Relaxed structures: Y2SiWO8

A uniaxial stress strained Y2SiWO8 along [001]. Positive strain is tensile. Indices refer to the conventional cell of the ordered crystal (I-4). The atoms and the rest of the lattice relaxed, so that the only stress is the imposed one.

Y2SiWO8 (I-4), +0.5% uniaxial strain along [001], relaxed in PBEsol (VASP):
{"group": "I-4", "cell": {"a": 5.023, "c": 10.941}, "sites": [["O", "8g", 0.155, 0.2704, 0.0822], ["O", "8g", 0.1642, 0.7246, 0.6659], ["Si", "2d", 0, 0.5, 0.75], ["W", "2a", 0, 0, 0], ["Y", "2b", 0, 0, 0.5], ["Y", "2c", 0, 0.5, 0.25]]}

Y2SiWO8 (I-4), +1% uniaxial strain along [001], relaxed in PBEsol (VASP):
{"group": "I-4", "cell": {"a": 5.017, "c": 10.995}, "sites": [["O", "8g", 0.1547, 0.2707, 0.0819], ["O", "8g", 0.1639, 0.7249, 0.6662], ["Si", "2d", 0, 0.5, 0.75], ["W", "2a", 0, 0, 0], ["Y", "2b", 0, 0, 0.5], ["Y", "2c", 0, 0.5, 0.25]]}

Y2SiWO8 (I-4), +1.5% uniaxial strain along [001], relaxed in PBEsol (VASP):
{"group": "I-4", "cell": {"a": 5.012, "c": 11.05}, "sites": [["O", "8g", 0.1544, 0.271, 0.0816], ["O", "8g", 0.1636, 0.7253, 0.6665], ["Si", "2d", 0, 0.5, 0.75], ["W", "2a", 0, 0, 0], ["Y", "2b", 0, 0, 0.5], ["Y", "2c", 0, 0.5, 0.25]]}

Y2SiWO8 (I-4), +1.5% uniaxial strain along [001], other dimensions held, relaxed in PBEsol (VASP):
{"group": "I-4", "cell": {"a": 5.029, "c": 11.05}, "sites": [["O", "8g", 0.1538, 0.2707, 0.0815], ["O", "8g", 0.163, 0.7254, 0.6666], ["Si", "2d", 0, 0.5, 0.75], ["W", "2a", 0, 0, 0], ["Y", "2b", 0, 0, 0.5], ["Y", "2c", 0, 0.5, 0.25]]}
